Relaxed structures from a DFT study of Cr on Ga's site in GaN (P63mc)

They can include metastable forms and reference structures, such as a clean host or a free molecule. Learned potentials proposed many of the starting structures, and made any amorphous part.

A periodic cell (CrGa35N36, charge +3), relaxed in r2SCAN:
72
Lattice="9.5516 0 0 4.7758 8.2719 0 0 0 10.3689" pbc="T T T"
Ga 3.238 1.885 0.024
Ga 6.334 1.882 0.023
Ga 4.785 4.599 0.012
Ga 7.907 4.62 0.025
Ga 11.212 4.617 0.023
Ga 6.365 7.29 0.025
Ga 12.758 7.298 0.023
Ga 9.56 7.356 0.018
N 9.554 1.834 1.742
N 3.19 1.841 1.948
N 6.369 1.842 1.948
N 7.957 4.594 1.948
N 11.151 4.592 1.947
N 6.369 7.346 1.947
N 12.742 7.345 1.947
N 4.779 4.593 1.956
N 9.556 7.352 1.958
Ga 1.662 0.877 2.597
Ga 4.779 0.906 2.615
Ga 7.896 0.878 2.598
Ga 3.196 3.68 2.618
Ga 6.363 3.681 2.619
Ga 9.553 3.751 2.597
Ga 4.779 6.422 2.617
Ga 7.974 6.438 2.614
Ga 11.136 6.437 2.613
N 1.591 0.925 4.52
N 7.972 0.925 4.521
N 9.557 3.67 4.52
N 4.782 0.923 4.555
N 3.189 3.678 4.557
N 6.374 3.678 4.559
N 4.782 6.438 4.556
N 7.965 6.435 4.555
N 11.152 6.435 4.554
Ga 3.192 1.844 5.181
Ga 6.371 1.844 5.183
Ga 9.557 1.84 5.154
Ga 4.782 4.598 5.189
Ga 7.961 4.598 5.182
Ga 11.154 4.599 5.181
Ga 6.372 7.35 5.182
Ga 9.558 7.355 5.19
Ga 12.743 7.35 5.182
N 9.554 1.836 7.115
N 4.779 4.594 7.14
N 9.555 7.352 7.14
N 3.181 1.834 7.152
N 6.376 1.835 7.154
N 7.969 4.591 7.154
N 11.142 4.591 7.151
N 6.371 7.359 7.154
N 12.738 7.357 7.153
Ga 1.588 0.923 7.701
Ga 7.968 0.921 7.704
Ga 9.557 3.667 7.697
Ga 4.779 0.91 7.761
Ga 3.194 3.68 7.76
Ga 6.365 3.679 7.761
Ga 4.779 6.425 7.761
Ga 7.971 6.437 7.762
Ga 11.139 6.437 7.761
N 4.784 0.918 9.727
N 3.193 3.679 9.717
N 6.376 3.679 9.718
N 4.785 6.436 9.719
N 7.975 6.44 9.724
N 11.149 6.438 9.727
N 1.468 1.014 9.788
N 8.093 0.998 9.788
N 9.572 3.518 9.785
Cr 9.558 1.841 10.356

A periodic cell (CrGa35N36, charge +1, atomic moments summing to 1.8 μB), relaxed in r2SCAN:
72
Lattice="9.5516 0 0 4.7758 8.2719 0 0 0 10.3689" pbc="T T T"
Ga 6.352 1.85 0.018
Ga 3.2 1.851 0.018
Ga 4.78 4.59 0.011
Ga 7.941 4.594 0.018
Ga 11.17 4.589 0.02
Ga 6.366 7.321 0.018
Ga 9.554 7.345 0.015
Ga 12.745 7.318 0.02
N 9.548 1.825 1.871
N 3.186 1.83 1.959
N 6.361 1.83 1.959
N 4.775 4.584 1.961
N 7.955 4.586 1.959
N 11.145 4.585 1.961
N 6.367 7.336 1.958
N 9.55 7.342 1.962
N 12.734 7.335 1.96
Ga 1.607 0.898 2.586
Ga 4.774 0.905 2.607
Ga 7.939 0.897 2.588
Ga 3.186 3.667 2.609
Ga 6.363 3.668 2.608
Ga 9.55 3.68 2.587
Ga 4.775 6.419 2.607
Ga 7.962 6.424 2.608
Ga 11.138 6.423 2.608
N 1.589 0.915 4.535
N 7.966 0.915 4.536
N 9.554 3.664 4.537
N 4.778 0.913 4.556
N 3.187 3.671 4.557
N 6.371 3.671 4.557
N 4.779 6.428 4.556
N 7.962 6.427 4.557
N 11.146 6.427 4.557
Ga 3.185 1.833 5.186
Ga 6.37 1.833 5.186
Ga 9.553 1.831 5.179
Ga 4.779 4.59 5.192
Ga 7.963 4.588 5.189
Ga 11.146 4.588 5.188
Ga 6.37 7.348 5.187
Ga 9.554 7.347 5.192
Ga 12.739 7.346 5.186
N 3.179 1.824 7.147
N 6.368 1.824 7.148
N 9.548 1.824 7.136
N 4.775 4.582 7.144
N 11.139 4.58 7.149
N 6.366 7.344 7.149
N 9.55 7.34 7.145
N 12.733 7.342 7.148
N 7.962 4.58 7.151
Ga 1.588 0.909 7.758
Ga 4.773 0.903 7.773
Ga 7.958 0.906 7.755
Ga 3.185 3.665 7.777
Ga 6.364 3.665 7.777
Ga 9.551 3.659 7.761
Ga 4.774 6.418 7.776
Ga 7.961 6.422 7.775
Ga 11.139 6.421 7.774
N 4.777 0.909 9.733
N 3.191 3.671 9.731
N 6.37 3.67 9.732
N 4.78 6.425 9.731
N 7.965 6.427 9.732
N 11.145 6.424 9.734
N 1.548 0.945 9.756
N 8.004 0.935 9.757
N 9.559 3.611 9.757
Cr 9.547 1.824 10.349

A periodic cell (CrGa35N36, charge -1, atomic moments summing to 3.3 μB), relaxed in r2SCAN:
72
Lattice="9.5516 0 0 4.7758 8.2719 0 0 0 10.3689" pbc="T T T"
Ga 3.178 1.824 0.001
Cr 9.557 1.83 0.02
Ga 7.96 4.604 0.001
Ga 11.126 4.594 0
Ga 6.376 7.349 0.003
N 6.389 1.837 1.943
N 12.747 7.364 1.943
N 3.203 1.835 1.958
N 4.779 4.594 1.951
N 7.966 4.6 1.96
N 11.154 4.607 1.958
N 6.379 7.348 1.961
N 9.56 7.354 1.95
N 9.604 1.86 2.061
Ga 1.612 0.917 2.611
Ga 4.796 0.921 2.581
Ga 7.999 0.936 2.584
Ga 3.185 3.673 2.587
Ga 6.377 3.676 2.581
Ga 9.565 3.685 2.609
Ga 4.783 6.437 2.581
Ga 7.969 6.434 2.591
Ga 11.157 6.443 2.581
N 4.786 0.92 4.537
N 7.969 0.922 4.549
N 3.189 3.677 4.544
N 6.372 3.681 4.536
N 4.784 6.432 4.535
N 7.969 6.436 4.544
N 11.152 6.438 4.537
N 1.615 0.912 4.568
N 9.559 3.695 4.567
Ga 3.196 1.838 5.191
Ga 6.375 1.842 5.173
Ga 9.569 1.845 5.177
Ga 4.78 4.596 5.182
Ga 7.962 4.6 5.187
Ga 11.151 4.602 5.191
Ga 6.375 7.349 5.187
Ga 9.56 7.355 5.184
Ga 12.745 7.353 5.173
N 3.185 1.835 7.138
N 6.355 1.843 7.116
N 9.553 1.837 7.127
N 4.769 4.589 7.134
N 7.947 4.596 7.13
N 11.143 4.594 7.139
N 6.365 7.339 7.13
N 9.552 7.35 7.136
N 12.736 7.338 7.117
Ga 1.588 0.908 7.793
Ga 4.776 0.918 7.782
Ga 7.951 0.914 7.75
Ga 3.176 3.67 7.784
Ga 6.364 3.674 7.776
Ga 9.54 3.676 7.793
Ga 4.774 6.429 7.775
Ga 7.956 6.43 7.787
Ga 11.145 6.431 7.783
N 1.651 0.858 9.72
N 4.784 0.923 9.73
N 7.915 0.896 9.655
N 3.178 3.672 9.735
N 6.36 3.684 9.727
N 9.524 3.751 9.718
N 4.781 6.426 9.726
N 7.966 6.437 9.731
N 11.151 6.437 9.73
Ga 6.39 1.838 10.347
Ga 12.748 7.374 10.347
Ga 4.769 4.593 10.365
Ga 9.556 7.354 10.361

A periodic cell (CrGa35N36, charge -2, atomic moments summing to 3.9 μB), relaxed in r2SCAN:
72
Lattice="9.5516 0 0 4.7758 8.2719 0 0 0 10.3689" pbc="T T T"
Cr 9.648 1.828 0.099
N 4.776 4.595 1.945
N 9.552 7.352 1.946
N 3.187 1.832 1.955
N 6.364 1.835 1.955
N 7.96 4.598 1.952
N 11.141 4.6 1.958
N 6.373 7.35 1.955
N 12.731 7.352 1.958
N 9.539 1.836 2.141
Ga 1.581 0.923 2.596
Ga 4.775 0.919 2.581
Ga 7.96 0.92 2.606
Ga 3.178 3.672 2.574
Ga 6.372 3.672 2.578
Ga 9.55 3.669 2.599
Ga 4.775 6.439 2.575
Ga 7.961 6.432 2.579
Ga 11.144 6.432 2.58
N 4.784 0.916 4.538
N 3.19 3.682 4.53
N 6.371 3.679 4.535
N 4.778 6.435 4.531
N 7.97 6.438 4.536
N 11.145 6.44 4.539
N 1.614 0.912 4.562
N 7.945 0.911 4.57
N 9.557 3.697 4.567
Ga 3.197 1.843 5.179
Ga 6.366 1.842 5.192
Ga 9.556 1.839 5.166
Ga 4.78 4.599 5.179
Ga 7.961 4.603 5.187
Ga 11.153 4.604 5.187
Ga 6.375 7.349 5.179
Ga 9.557 7.355 5.194
Ga 12.737 7.35 5.192
N 3.202 1.847 7.115
N 6.361 1.844 7.13
N 9.555 1.836 7.115
N 4.78 4.595 7.128
N 7.95 4.6 7.124
N 11.157 4.601 7.126
N 6.37 7.333 7.115
N 12.738 7.342 7.132
N 9.555 7.353 7.146
Ga 1.606 0.911 7.758
Ga 4.777 0.924 7.801
Ga 7.961 0.919 7.791
Ga 3.187 3.675 7.774
Ga 6.371 3.675 7.78
Ga 9.553 3.68 7.777
Ga 4.779 6.434 7.776
Ga 7.957 6.431 7.799
Ga 11.15 6.429 7.805
N 1.727 0.843 9.639
N 4.785 0.934 9.746
N 7.891 0.886 9.686
N 3.197 3.682 9.721
N 6.369 3.681 9.729
N 9.552 3.786 9.662
N 4.781 6.432 9.724
N 7.959 6.429 9.742
N 11.164 6.431 9.748
Ga 3.161 1.834 10.358
Ga 6.401 1.831 10.358
Ga 4.78 4.599 10.356
Ga 7.988 4.581 10.353
Ga 11.126 4.57 10.358
Ga 6.367 7.38 10.358
Ga 9.558 7.353 10.351
Ga 12.753 7.394 10.361

A periodic cell (CrGa35N36, atomic moments summing to 2.6 μB), relaxed in r2SCAN:
72
Lattice="9.5516 0 0 4.7758 8.2719 0 0 0 10.3689" pbc="T T T"
Ga 3.193 1.823 0.01
Ga 6.377 1.838 0.01
Ga 4.769 4.579 0.007
Ga 7.942 4.605 0.014
Ga 11.144 4.598 0.011
Ga 6.374 7.316 0.013
Ga 9.554 7.345 0.007
Ga 12.747 7.344 0.009
N 9.554 1.838 1.917
N 3.184 1.825 1.961
N 6.366 1.829 1.96
N 4.769 4.581 1.96
N 7.949 4.592 1.964
N 11.143 4.591 1.961
N 6.365 7.335 1.965
N 9.551 7.341 1.96
N 12.736 7.343 1.961
Ga 1.588 0.905 2.586
Ga 4.776 0.906 2.598
Ga 7.963 0.914 2.584
Ga 3.177 3.664 2.6
Ga 6.363 3.667 2.601
Ga 9.544 3.671 2.585
Ga 4.772 6.418 2.6
Ga 7.959 6.425 2.604
Ga 11.143 6.427 2.601
N 1.591 0.913 4.545
N 7.967 0.915 4.545
N 9.553 3.668 4.543
N 4.779 0.913 4.551
N 3.184 3.668 4.553
N 6.368 3.67 4.553
N 4.777 6.424 4.552
N 7.963 6.429 4.554
N 11.146 6.429 4.554
Ga 3.185 1.831 5.188
Ga 6.371 1.832 5.188
Ga 9.555 1.835 5.192
Ga 4.776 4.587 5.192
Ga 7.962 4.588 5.186
Ga 11.143 4.588 5.187
Ga 6.369 7.345 5.186
Ga 9.554 7.347 5.192
Ga 12.739 7.348 5.187
N 3.182 1.821 7.143
N 6.369 1.824 7.144
N 4.769 4.578 7.144
N 7.952 4.583 7.139
N 11.139 4.584 7.144
N 6.363 7.331 7.137
N 9.55 7.339 7.144
N 12.735 7.34 7.142
N 9.555 1.828 7.152
Ga 1.597 0.891 7.78
Ga 4.776 0.904 7.782
Ga 7.959 0.904 7.778
Ga 3.177 3.66 7.783
Ga 6.364 3.663 7.782
Ga 9.543 3.676 7.786
Ga 4.773 6.415 7.783
Ga 7.958 6.42 7.784
Ga 11.142 6.422 7.782
N 1.625 0.852 9.734
N 4.787 0.912 9.735
N 7.973 0.911 9.742
N 3.176 3.661 9.736
N 6.364 3.67 9.734
N 9.525 3.72 9.748
N 4.776 6.414 9.736
N 7.968 6.429 9.732
N 11.15 6.432 9.735
Cr 9.582 1.845 10.326

A periodic cell (CrGa35N36, charge +2, atomic moments summing to 0.9 μB), relaxed in r2SCAN:
72
Lattice="9.5516 0 0 4.7758 8.2719 0 0 0 10.3689" pbc="T T T"
Ga 3.221 1.874 0.022
Ga 6.346 1.874 0.018
Ga 4.788 4.601 0.009
Ga 7.928 4.613 0.017
Ga 11.195 4.607 0.022
Ga 6.369 7.313 0.017
Ga 12.756 7.312 0.018
Ga 9.564 7.359 0.013
N 9.554 1.837 1.801
N 7.958 4.598 1.947
N 6.373 7.346 1.947
N 3.189 1.84 1.955
N 6.368 1.842 1.951
N 4.778 4.593 1.956
N 11.151 4.593 1.954
N 12.742 7.346 1.951
N 9.558 7.353 1.956
Ga 1.631 0.891 2.586
Ga 4.777 0.911 2.609
Ga 7.916 0.89 2.593
Ga 3.192 3.678 2.612
Ga 6.365 3.681 2.61
Ga 9.55 3.719 2.586
Ga 4.781 6.424 2.609
Ga 7.972 6.437 2.605
Ga 11.14 6.434 2.608
N 1.591 0.923 4.524
N 7.971 0.924 4.526
N 9.556 3.671 4.524
N 4.783 0.922 4.553
N 3.19 3.678 4.555
N 6.375 3.679 4.554
N 4.783 6.437 4.553
N 7.966 6.436 4.55
N 11.152 6.436 4.553
Ga 3.19 1.842 5.18
Ga 6.372 1.843 5.183
Ga 9.558 1.84 5.164
Ga 4.781 4.598 5.188
Ga 7.963 4.598 5.182
Ga 11.151 4.597 5.18
Ga 6.373 7.352 5.182
Ga 9.558 7.355 5.186
Ga 12.744 7.352 5.183
N 3.18 1.833 7.146
N 9.551 1.834 7.121
N 4.778 4.593 7.138
N 7.967 4.592 7.148
N 11.14 4.589 7.146
N 6.371 7.356 7.147
N 9.555 7.351 7.138
N 6.375 1.834 7.151
N 12.739 7.356 7.151
Ga 1.587 0.921 7.729
Ga 7.966 0.919 7.731
Ga 9.553 3.667 7.73
Ga 4.776 0.911 7.763
Ga 3.189 3.676 7.765
Ga 6.366 3.679 7.765
Ga 4.78 6.426 7.765
Ga 7.969 6.436 7.762
Ga 11.14 6.433 7.764
N 4.783 0.921 9.726
N 3.197 3.682 9.722
N 6.378 3.683 9.721
N 4.789 6.438 9.722
N 7.976 6.44 9.723
N 11.151 6.435 9.727
N 1.512 1.004 9.76
N 8.047 0.97 9.793
N 9.585 3.561 9.757
Cr 9.554 1.837 10.353

A periodic cell (CrGa69N70, charge +3), relaxed in r2SCAN:
140
Lattice="9.5516 5.5146 -5.1844 3.1839 11.0292 5.1844 11.1435 -2.7573 5.1844" pbc="T T T"
N 9.55 7.353 -3.445
N 7.962 4.597 -3.245
N 11.142 4.597 -3.245
Ga 6.352 3.665 -2.597
Ga 9.552 3.663 -2.585
Ga 7.892 6.396 -2.59
Ga 11.21 6.398 -2.595
N 6.368 3.676 -0.652
N 7.967 6.437 -0.674
N 11.132 6.438 -0.678
N 14.326 6.433 -0.651
N 9.551 9.177 -0.677
N 11.143 11.946 -0.651
N 1.452 1.005 -0.588
N 9.553 3.672 -0.646
N 12.744 3.676 -0.648
N 15.945 3.675 -0.648
N 12.74 9.193 -0.646
Ga 6.367 1.84 -0.011
Ga 9.547 1.832 -0.016
Ga 12.738 1.837 -0.017
Ga 3.236 1.879 0.013
Ga 4.794 4.605 -0.003
Ga 7.963 4.589 -0.009
Ga 11.146 4.591 -0.014
Ga 14.33 4.6 -0.006
Ga 17.466 4.637 0.013
Ga 6.364 7.359 -0.009
Ga 9.55 7.352 -0.006
Ga 12.736 7.357 -0.008
Ga 15.901 7.365 -0.004
Ga 7.958 10.114 -0.013
Ga 11.148 10.108 -0.008
Ga 14.336 10.114 -0.001
Ga 12.738 12.844 -0.005
N 4.782 -0.918 1.947
N 3.184 1.842 1.939
N 6.369 1.838 1.94
N 15.918 1.837 1.945
N 1.595 4.594 1.938
N 4.775 4.595 1.943
N 7.961 4.596 1.937
N 11.142 4.6 1.934
N 14.325 4.593 1.945
N 17.511 4.598 1.941
N 12.731 7.349 1.938
N 15.921 7.348 1.945
N 6.369 7.355 1.939
N 9.551 7.353 1.933
N 19.102 7.35 1.939
N 7.962 10.108 1.935
N 11.138 10.109 1.938
N 17.515 10.11 1.942
N 9.548 12.868 1.945
N 12.732 12.872 1.944
N 15.922 12.872 1.943
N 9.557 1.834 1.959
N 12.73 1.834 1.959
N 14.328 10.111 1.951
Ga 11.143 0.912 2.506
Ga 4.795 0.912 2.589
Ga 7.954 0.923 2.573
Ga 14.331 0.921 2.574
Ga 3.199 3.686 2.602
Ga 6.37 3.679 2.583
Ga 9.553 3.686 2.574
Ga 12.727 3.685 2.575
Ga 15.9 3.669 2.588
Ga 4.779 6.435 2.584
Ga 7.961 6.435 2.579
Ga 11.141 6.436 2.583
Ga 14.321 6.435 2.582
Ga 17.498 6.441 2.6
Ga 20.697 6.51 2.591
Ga 6.376 9.189 2.575
Ga 9.552 9.188 2.583
Ga 12.732 9.189 2.575
Ga 15.922 9.192 2.579
Ga 19.104 9.214 2.587
Ga 7.962 11.938 2.575
Ga 11.142 11.943 2.581
Ga 17.514 11.95 2.581
Ga 14.329 11.951 2.578
Ga 15.94 14.695 2.587
N 7.961 0.918 4.529
N 14.328 0.918 4.529
N 6.373 3.675 4.534
N 9.567 3.658 4.531
N 12.721 3.657 4.531
N 15.92 3.675 4.533
N 4.779 6.437 4.534
N 7.964 6.435 4.531
N 11.144 6.429 4.537
N 14.322 6.427 4.54
N 17.51 6.437 4.539
N 3.185 9.191 4.529
N 6.361 9.211 4.533
N 9.549 9.192 4.537
N 12.732 9.188 4.535
N 15.924 9.188 4.538
N 19.109 9.197 4.536
N 7.936 11.944 4.532
N 11.136 11.946 4.539
N 14.328 11.952 4.537
N 17.518 11.951 4.541
N 20.708 11.969 4.536
N 9.69 -1.758 4.594
N 11.147 0.755 4.592
Ga 14.326 10.109 5.133
Cr 11.145 -0.919 5.167
Ga 9.488 1.864 5.197
Ga 12.796 1.863 5.197
Ga 7.958 4.601 5.175
Ga 11.143 4.602 5.181
Ga 14.328 4.593 5.173
Ga 6.372 7.347 5.175
Ga 9.553 7.353 5.175
Ga 12.732 7.351 5.166
Ga 15.913 7.351 5.169
Ga 4.768 10.041 5.197
Ga 7.966 10.106 5.181
Ga 11.141 10.107 5.166
Ga 17.513 10.112 5.168
Ga 20.7 10.109 5.179
Ga 22.3 12.806 5.197
Ga 19.104 12.867 5.179
N 11.147 4.601 7.131
N 14.328 4.597 7.125
N 9.553 7.354 7.129
N 12.738 7.362 7.144
N 15.917 7.36 7.144
N 11.152 10.109 7.144
N 14.328 10.111 7.109
N 17.504 10.108 7.144
Ga 12.743 9.196 7.695
Ga 15.912 9.195 7.691
Ga 12.739 3.697 7.773
Ga 11.137 6.439 7.763
Ga 14.327 6.427 7.757
Ga 9.553 9.183 7.764

A periodic cell (CrGa69N70, charge +1, atomic moments summing to 1.8 μB), relaxed in r2SCAN:
140
Lattice="9.5516 5.5146 -5.1844 3.1839 11.0292 5.1844 11.1435 -2.7573 5.1844" pbc="T T T"
N 9.551 7.352 -3.321
N 7.96 4.593 -3.233
N 11.145 4.593 -3.235
Ga 6.362 3.672 -2.592
Ga 9.552 3.67 -2.59
Ga 7.945 6.425 -2.602
Ga 11.16 6.425 -2.605
N 7.965 6.435 -0.658
N 11.138 6.435 -0.661
N 9.553 9.183 -0.66
N 1.54 0.949 -0.62
N 6.368 3.675 -0.642
N 9.553 3.673 -0.642
N 12.741 3.675 -0.641
N 15.933 3.675 -0.639
N 14.328 6.432 -0.64
N 12.738 9.191 -0.639
N 11.144 11.946 -0.64
Ga 6.365 1.838 -0.002
Ga 9.549 1.834 -0.006
Ga 12.736 1.836 -0.006
Ga 3.198 1.853 0.008
Ga 4.782 4.597 0.001
Ga 7.961 4.593 -0.007
Ga 11.145 4.595 -0.009
Ga 14.329 4.596 0.001
Ga 17.499 4.61 0.009
Ga 6.368 7.353 -0.007
Ga 9.552 7.351 -0.005
Ga 12.733 7.352 -0.004
Ga 15.915 7.356 0.001
Ga 7.962 10.11 -0.009
Ga 11.143 10.107 -0.003
Ga 14.332 10.111 0.001
Ga 12.737 12.86 0.001
N 6.368 1.837 1.95
N 7.961 4.595 1.945
N 11.144 4.597 1.944
N 12.733 7.35 1.948
N 6.37 7.353 1.946
N 9.553 7.352 1.944
N 19.102 7.354 1.95
N 7.962 10.109 1.944
N 11.141 10.108 1.948
N 17.513 10.11 1.95
N 4.78 -0.919 1.954
N 3.187 1.839 1.951
N 9.554 1.836 1.956
N 12.733 1.835 1.956
N 15.917 1.836 1.952
N 1.595 4.596 1.95
N 4.776 4.595 1.952
N 14.326 4.592 1.953
N 17.51 4.596 1.951
N 15.919 7.351 1.952
N 14.328 10.109 1.954
N 9.549 12.867 1.953
N 12.734 12.867 1.952
N 15.921 12.868 1.95
Ga 4.782 0.917 2.595
Ga 7.957 0.921 2.587
Ga 11.144 0.916 2.567
Ga 14.327 0.918 2.588
Ga 3.19 3.679 2.599
Ga 6.37 3.677 2.59
Ga 9.553 3.68 2.583
Ga 12.732 3.677 2.586
Ga 15.914 3.673 2.593
Ga 4.779 6.434 2.59
Ga 7.962 6.434 2.586
Ga 11.142 6.433 2.589
Ga 14.324 6.433 2.59
Ga 17.506 6.437 2.595
Ga 20.697 6.45 2.58
Ga 6.372 9.19 2.584
Ga 9.551 9.189 2.589
Ga 12.733 9.189 2.586
Ga 15.92 9.191 2.588
Ga 19.105 9.198 2.591
Ga 7.959 11.944 2.586
Ga 11.142 11.945 2.59
Ga 14.328 11.948 2.588
Ga 17.513 11.948 2.588
Ga 15.927 14.702 2.591
N 7.96 0.918 4.542
N 14.33 0.918 4.542
N 6.371 3.675 4.542
N 9.56 3.666 4.54
N 12.73 3.663 4.541
N 15.92 3.674 4.543
N 4.778 6.434 4.543
N 7.963 6.433 4.54
N 11.145 6.429 4.544
N 14.325 6.428 4.545
N 17.511 6.434 4.543
N 3.185 9.189 4.542
N 6.365 9.2 4.541
N 9.551 9.19 4.544
N 12.734 9.187 4.543
N 15.92 9.188 4.543
N 19.107 9.194 4.543
N 7.947 11.946 4.542
N 11.139 11.945 4.545
N 14.328 11.947 4.543
N 17.514 11.948 4.544
N 20.702 11.957 4.546
N 9.605 -1.809 4.564
N 11.145 0.858 4.563
Cr 11.143 -0.92 5.159
Ga 9.532 1.843 5.191
Ga 12.757 1.841 5.192
Ga 7.961 4.595 5.181
Ga 11.145 4.596 5.186
Ga 14.327 4.591 5.182
Ga 6.37 7.351 5.181
Ga 9.553 7.352 5.183
Ga 12.735 7.35 5.181
Ga 15.916 7.35 5.179
Ga 4.772 10.088 5.191
Ga 7.962 10.108 5.186
Ga 11.142 10.107 5.18
Ga 14.325 10.107 5.167
Ga 17.511 10.109 5.179
Ga 20.698 10.109 5.186
Ga 22.295 12.847 5.193
Ga 19.102 12.866 5.186
N 11.146 4.597 7.138
N 14.328 4.595 7.135
N 9.554 7.353 7.136
N 12.737 7.355 7.142
N 15.919 7.355 7.14
N 11.147 10.109 7.142
N 14.327 10.109 7.129
N 17.507 10.107 7.141
Ga 12.738 3.681 7.779
Ga 11.142 6.434 7.776
Ga 14.328 6.43 7.772
Ga 9.553 9.188 7.776
Ga 12.738 9.191 7.751
Ga 15.916 9.191 7.752

A periodic cell (CrGa69N70, charge -1, atomic moments summing to 3.3 μB), relaxed in r2SCAN:
140
Lattice="9.5516 5.5146 -5.1844 3.1839 11.0292 5.1844 11.1435 -2.7573 5.1844" pbc="T T T"
N 7.957 4.593 -3.229
N 11.146 4.592 -3.228
N 9.556 7.363 -3.181
Ga 6.369 3.677 -2.592
Ga 9.552 3.683 -2.595
Ga 7.966 6.441 -2.604
Ga 11.14 6.441 -2.601
N 1.703 0.848 -0.668
N 6.369 3.676 -0.637
N 9.55 3.678 -0.64
N 12.728 3.677 -0.64
N 15.893 3.678 -0.635
N 7.956 6.431 -0.637
N 11.149 6.431 -0.633
N 14.327 6.436 -0.633
N 9.552 9.198 -0.629
N 12.735 9.19 -0.633
N 11.146 11.946 -0.633
Ga 3.185 1.831 0.001
Ga 6.378 1.839 0.006
Ga 9.554 1.84 0
Ga 12.739 1.841 -0.002
Ga 4.774 4.594 0.001
Ga 7.957 4.597 -0.003
Ga 11.14 4.596 -0.001
Ga 14.318 4.596 0.004
Ga 17.515 4.588 -0.004
Ga 6.367 7.35 -0.003
Ga 9.551 7.353 -0.013
Ga 12.733 7.352 0.004
Ga 15.922 7.353 0.003
Ga 7.958 10.108 0.001
Ga 11.142 10.109 0.005
Ga 14.327 10.109 0.005
Ga 12.737 12.868 0.003
N 9.547 1.845 1.947
N 12.743 1.845 1.946
N 9.552 7.353 1.948
N 4.776 -0.917 1.954
N 3.192 1.84 1.959
N 6.371 1.841 1.959
N 15.921 1.84 1.954
N 1.597 4.605 1.962
N 4.775 4.596 1.957
N 7.957 4.597 1.951
N 11.142 4.595 1.954
N 14.324 4.599 1.956
N 17.505 4.597 1.955
N 6.368 7.35 1.952
N 12.735 7.355 1.958
N 15.92 7.356 1.957
N 19.1 7.361 1.958
N 7.958 10.11 1.955
N 11.145 10.11 1.96
N 14.327 10.11 1.958
N 17.509 10.114 1.958
N 9.553 12.864 1.957
N 12.738 12.868 1.957
N 15.92 12.865 1.958
Ga 4.777 0.921 2.596
Ga 7.964 0.92 2.597
Ga 11.145 0.941 2.611
Ga 14.326 0.919 2.594
Ga 3.18 3.675 2.595
Ga 6.368 3.678 2.595
Ga 9.549 3.679 2.597
Ga 12.735 3.677 2.602
Ga 15.919 3.678 2.592
Ga 4.777 6.433 2.595
Ga 7.961 6.435 2.589
Ga 11.14 6.434 2.592
Ga 14.329 6.435 2.593
Ga 17.516 6.432 2.59
Ga 20.697 6.434 2.589
Ga 6.367 9.188 2.597
Ga 9.55 9.19 2.592
Ga 12.737 9.193 2.602
Ga 15.919 9.193 2.598
Ga 19.105 9.192 2.592
Ga 7.959 11.949 2.602
Ga 14.329 11.948 2.598
Ga 11.145 11.95 2.595
Ga 17.516 11.952 2.594
Ga 15.919 14.709 2.591
N 9.45 -1.903 4.515
N 7.956 0.923 4.547
N 14.333 0.921 4.545
N 11.142 1.046 4.529
N 6.366 3.679 4.549
N 9.539 3.701 4.547
N 12.751 3.701 4.55
N 15.92 3.676 4.547
N 4.778 6.429 4.549
N 7.964 6.435 4.544
N 11.146 6.437 4.544
N 14.333 6.439 4.542
N 17.512 6.431 4.544
N 3.186 9.182 4.546
N 6.384 9.165 4.547
N 9.557 9.19 4.545
N 19.101 9.184 4.545
N 11.153 11.949 4.544
N 17.512 11.949 4.544
N 20.683 11.922 4.55
N 12.742 9.193 4.554
N 15.919 9.194 4.551
N 7.99 11.949 4.55
N 14.331 11.946 4.551
Cr 11.168 -0.899 5.184
Ga 9.553 1.849 5.185
Ga 12.735 1.845 5.189
Ga 7.957 4.604 5.187
Ga 11.145 4.595 5.184
Ga 14.333 4.605 5.189
Ga 6.374 7.345 5.188
Ga 9.555 7.355 5.187
Ga 12.738 7.351 5.185
Ga 15.922 7.352 5.182
Ga 4.786 10.105 5.181
Ga 7.96 10.112 5.184
Ga 11.144 10.113 5.186
Ga 14.331 10.112 5.21
Ga 17.516 10.113 5.182
Ga 20.691 10.101 5.189
Ga 19.106 12.87 5.182
Ga 22.282 12.869 5.181
N 11.144 4.596 7.139
N 14.331 4.597 7.143
N 12.737 7.343 7.129
N 15.921 7.344 7.127
N 9.556 7.356 7.139
N 11.137 10.116 7.131
N 17.521 10.115 7.129
N 14.331 10.113 7.166
Ga 12.737 3.679 7.782
Ga 11.147 6.433 7.786
Ga 14.33 6.436 7.781
Ga 9.552 9.196 7.786
Ga 12.721 9.181 7.792
Ga 15.94 9.179 7.79
